Relaxed structures: Au12AgIn3

One point defect at a time was put into Au12AgIn3: Ag-on-In antisite (site 1 of 2); Au-on-In antisite (site 2 of 2); Au vacancy (site 2 of 6). The perfect cell has 32 atoms. Its lattice was held, and the atoms relaxed.

A neutral Ag-on-In antisite (site 1 of 2) in Au12AgIn3 (Amm2), 32-atom cell, relaxed in r2SCAN:
32
Lattice="5.7676 4.8478 5.19 5.7676 -4.8478 -5.19 -5.7676 4.8478 -5.19" pbc="T T T"
Au 1.441 0.007 -8.605
Au -1.441 2.411 -6.909
Au 1.441 2.411 -6.909
Au 0 0.014 -6.021
Ag 2.876 -0.004 -6.029
In 5.768 2.417 -4.356
Au 2.885 -2.418 -4.333
In 5.768 -2.414 -4.34
Au -2.878 2.424 -4.34
Ag 0 2.429 -4.345
Au 2.878 2.424 -4.34
Au 1.437 0.019 -3.458
Au 4.326 0 -3.475
Au 7.209 0 -3.475
Au -1.439 4.84 -3.425
Au 1.439 4.84 -3.425
Au 4.327 4.855 -3.416
Au -1.44 2.427 -1.76
Au 1.44 2.427 -1.76
Au 4.315 2.432 -1.754
Au 7.22 2.432 -1.754
Au -1.454 7.255 -1.745
Au 1.454 7.255 -1.745
Au 5.768 -0.01 -0.859
Au 0 4.833 -0.866
In 2.896 -0.009 -0.848
In 8.639 -0.009 -0.848
Ag 2.891 4.844 -0.839
In 5.768 2.441 0.833
Au 2.883 2.43 0.857
Au 4.331 4.867 1.732
Au 5.768 4.845 4.329

A neutral Ag-on-In antisite (site 1 of 2) in Au12AgIn3 (Amm2), 32-atom cell, relaxed in PBEsol:
32
Lattice="5.7563 4.7863 5.118 5.7563 -4.7863 -5.118 -5.7563 4.7863 -5.118" pbc="T T T"
Au 1.442 0.005 -8.491
Au -1.437 2.377 -6.809
Au 1.436 2.377 -6.809
Au 0 0.01 -5.949
Ag 2.875 -0.005 -5.948
Au 2.883 -2.383 -4.265
In 5.756 -2.388 -4.277
Au -2.865 2.388 -4.273
Ag 0 2.4 -4.282
Au 2.865 2.388 -4.273
In 5.756 2.391 -4.285
Au 1.432 0.018 -3.417
Au 4.316 0.002 -3.424
Au 7.197 0.002 -3.424
Au -1.436 4.778 -3.385
Au 1.436 4.778 -3.385
Au 4.314 4.791 -3.373
Au -1.435 2.4 -1.734
Au 1.435 2.4 -1.734
Au 4.304 2.404 -1.721
Au 7.209 2.404 -1.721
Au -1.456 7.162 -1.718
Au 1.456 7.162 -1.718
Au 5.756 -0.009 -0.86
Au 0 4.78 -0.858
In 2.888 -0.006 -0.84
In 8.625 -0.006 -0.84
Ag 2.882 4.782 -0.831
In 5.756 2.403 0.833
Au 2.873 2.403 0.853
Au 4.325 4.805 1.701
Au 5.756 4.78 4.254

A neutral Au-on-In antisite (site 2 of 2) in Au12AgIn3 (Amm2), 32-atom cell, relaxed in r2SCAN:
{"group": "Imm2", "cell": {"a": 9.696, "b": 11.535, "c": 10.38}, "sites": [["Ag", "2a", 0, 0, 0.5809], ["Ag", "2b", 0, 0.5, 0.5806], ["Au", "2a", 0, 0, 0.081], ["Au", "4c", 0.2497, 0, 0.4179], ["Au", "4c", 0.25, 0, 0.9198], ["Au", "4d", 0, 0.1244, 0.3313], ["Au", "4d", 0, 0.1247, 0.8305], ["Au", "4d", 0, 0.2493, 0.5817], ["Au", "4d", 0, 0.25, 0.0816], ["Au", "4d", 0, 0.3746, 0.3332], ["Au", "4d", 0, 0.3748, 0.8284], ["Au", "8e", 0.2489, 0.1242, 0.6686], ["Au", "8e", 0.2496, 0.3757, 0.6687], ["In", "2b", 0, 0.5, 0.0814], ["In", "8e", 0.249, 0.2506, 0.4195]]}

A neutral Au-on-In antisite (site 2 of 2) in Au12AgIn3 (Amm2), 32-atom cell, relaxed in PBEsol:
{"group": "Imm2", "cell": {"a": 9.573, "b": 11.513, "c": 10.236}, "sites": [["Ag", "2a", 0, 0, 0.5807], ["Ag", "2b", 0, 0.5, 0.5807], ["Au", "2a", 0, 0, 0.0802], ["Au", "4c", 0.2495, 0.5, 0.4191], ["Au", "4c", 0.2495, 0, 0.4175], ["Au", "4d", 0, 0.124, 0.3313], ["Au", "4d", 0, 0.1244, 0.8312], ["Au", "4d", 0, 0.2491, 0.5829], ["Au", "4d", 0, 0.2495, 0.0834], ["Au", "4d", 0, 0.3746, 0.3336], ["Au", "4d", 0, 0.3749, 0.8288], ["Au", "8e", 0.2486, 0.1242, 0.6683], ["Au", "8e", 0.2496, 0.3761, 0.6682], ["In", "2b", 0, 0.5, 0.0818], ["In", "8e", 0.2494, 0.2504, 0.4187]]}

A neutral Au vacancy (site 2 of 6) in Au12AgIn3 (Amm2), 32-atom cell, relaxed in r2SCAN:
{"group": "Imm2", "cell": {"a": 9.696, "b": 11.535, "c": 10.38}, "sites": [["Ag", "4d", 0, 0.2423, 0.5805], ["Au", "2a", 0, 0, 0.0821], ["Au", "2b", 0, 0.5, 0.0822], ["Au", "2b", 0, 0.5, 0.5809], ["Au", "4d", 0, 0.1236, 0.3349], ["Au", "4d", 0, 0.1244, 0.8268], ["Au", "4d", 0, 0.3748, 0.3351], ["Au", "4d", 0, 0.3766, 0.8285], ["Au", "8e", 0.2445, 0.124, 0.6682], ["Au", "8e", 0.2477, 0.374, 0.6665], ["Au", "8e", 0.2497, 0.2484, 0.4174], ["In", "4c", 0.2377, 0, 0.427], ["In", "4c", 0.2488, 0, 0.917], ["In", "4d", 0, 0.2513, 0.082]]}

A neutral Au vacancy (site 2 of 6) in Au12AgIn3 (Amm2), 32-atom cell, relaxed in PBEsol:
{"group": "Imm2", "cell": {"a": 9.573, "b": 11.513, "c": 10.236}, "sites": [["Ag", "4d", 0, 0.2436, 0.5805], ["Au", "2a", 0, 0, 0.0839], ["Au", "2b", 0, 0.5, 0.0842], ["Au", "2b", 0, 0.5, 0.5821], ["Au", "4d", 0, 0.1241, 0.3346], ["Au", "4d", 0, 0.1244, 0.8266], ["Au", "4d", 0, 0.3749, 0.3353], ["Au", "4d", 0, 0.3763, 0.829], ["Au", "8e", 0.245, 0.1242, 0.6677], ["Au", "8e", 0.2477, 0.3739, 0.6668], ["Au", "8e", 0.2495, 0.2488, 0.417], ["In", "4c", 0.2389, 0, 0.4257], ["In", "4c", 0.2485, 0, 0.917], ["In", "4d", 0, 0.2511, 0.0818]]}
